Cu5Si (C2/m)

Cu5Si was derived from Cu5Ge (C2/m) by replacing Ge by Si.

We optimised the atoms and lattice with plane-wave r2SCAN in VASP, keeping the symmetry. We then ran RPA@r2SCAN (VASP) on the result. For comparison we relaxed it with the machine-learned potential PET-MAD-S 1.6 and vdW-DF2 (VASP).

Computing times, on virtual CPUs of a shared Intel Xeon server
Method | k-points | One run
r2SCAN (VASP) | 12×12×8 | 3.2 min on 12 CPUs
vdW-DF2 (VASP) | 12×12×8 | 2.6 min on 6 CPUs
RPA@r2SCAN (VASP) | n/a | 3.3 h on 16 CPUs
PET-MAD-S 1.6 | n/a | under 1 s on 1 CPU
One run is the wall time to compute the 6-atom cell from scratch, at fixed geometry with those k-points, plus any analysis of its bands, orbitals and charges, which differs between methods. The RPA's time for a cell covers about twenty starts of its program, on the primitive cell and several k-meshes, which count as one run.

The RPA's numerical error is about 5 meV per atom in a crystal with a clear gap and 15 in one without, or at times three times that, so it doesn't resolve smaller differences. vdW-DF2 is the second nonlocal van der Waals functional, made for molecules. The density of states is a broadened average over interpolated bands, and can be 20% or more from the value at the Fermi level itself.

Formation energy (eV/atom): r2SCAN gives −0.043, RPA@r2SCAN gives −0.031, PET-MAD-S 1.6 gives −0.044, vdW-DF2 gives 0.092
Volume per atom (Å³): r2SCAN gives 11.58, PET-MAD-S 1.6 gives 11.57, vdW-DF2 gives 13.27
Bulk modulus (GPa): PET-MAD-S 1.6 gives 140
Density of states at E_F (states/eV per atom): r2SCAN gives 0.27, vdW-DF2 gives 0.31

It has no band gap in r2SCAN, and the states at the Fermi level are mainly Cu d and Cu p.

At 0 K, PET-MAD-S 1.6 finds no imaginary vibration in a supercell of 48 atoms.

The crystal is monoclinic (C2/m). Its primitive cell in extended XYZ format, in Å:
6
Lattice="-1.8308 -1.3482 3.7735 1.8308 -1.3482 3.7735 0 5.0397 -0.0296" pbc="T T T"
Cu 0 0 0
Cu 0 2.483 2.447
Cu 0 -0.14 5.071
Cu 0 -0.051 2.577
Cu 0 2.395 4.941
Si 0 2.52 -0.015